Relaxed structures: V2O3

One point defect at a time was put into V2O3: O vacancy; V vacancy. The perfect cell has 40 atoms. Its lattice was held, and the atoms relaxed.

A neutral O vacancy in V2O3 (R-3c), 40-atom cell, spin-polarized, relaxed in PBEsol:
{"group": "C2", "cell": {"a": 10.972, "b": 9.548, "c": 7.272, "beta": 100.55}, "sites": [["O", "2a", 0, 0.1628, 0], ["O", "2b", 0, 0.337, 0.5], ["O", "2b", 0, 0.838, 0.5], ["O", "4c", 0.0789, 0.917, 0.1619], ["O", "4c", 0.08, 0.4152, 0.1612], ["O", "4c", 0.0805, 0.5821, 0.664], ["O", "4c", 0.0822, 0.0817, 0.6631], ["O", "4c", 0.1669, 0.8305, 0.8376], ["O", "4c", 0.167, 0.6691, 0.3372], ["O", "4c", 0.169, 0.169, 0.3378], ["O", "4c", 0.1708, 0.329, 0.8406], ["O", "4c", 0.2457, 0.5867, 0.9992], ["O", "4c", 0.2496, 0.9131, 0.4994], ["V", "4c", 0.0844, 0.5032, 0.9067], ["V", "4c", 0.0895, 0.4997, 0.4094], ["V", "4c", 0.0895, 0.0009, 0.4102], ["V", "4c", 0.091, 0.0016, 0.9109], ["V", "4c", 0.156, 0.7486, 0.0892], ["V", "4c", 0.1601, 0.7511, 0.5897], ["V", "4c", 0.161, 0.25, 0.089], ["V", "4c", 0.161, 0.2512, 0.5921]]}

A neutral V vacancy in V2O3 (R-3c), 40-atom cell, spin-polarized, relaxed in PBEsol:
{"group": "R3", "cell": {"a": 9.548, "c": 14.229}, "sites": [["O", "9b", 0.001, 0.3301, 0.0853], ["O", "9b", 0.0055, 0.1718, 0.5825], ["O", "9b", 0.0064, 0.6704, 0.5828], ["O", "9b", 0.0071, 0.8213, 0.0834], ["O", "9b", 0.0079, 0.1731, 0.2559], ["O", "9b", 0.162, 0.1618, 0.748], ["O", "9b", 0.1672, 0.4958, 0.5824], ["O", "9b", 0.1691, 0.6723, 0.0821], ["V", "3a", 0, 0, 0.3325], ["V", "3a", 0, 0, 0.6571], ["V", "3a", 0, 0, 0.8385], ["V", "9b", 0.0016, 0.5026, 0.159], ["V", "9b", 0.0076, 0.504, 0.8404], ["V", "9b", 0.1651, 0.3354, 0.9926], ["V", "9b", 0.169, 0.8267, 0.676]]}
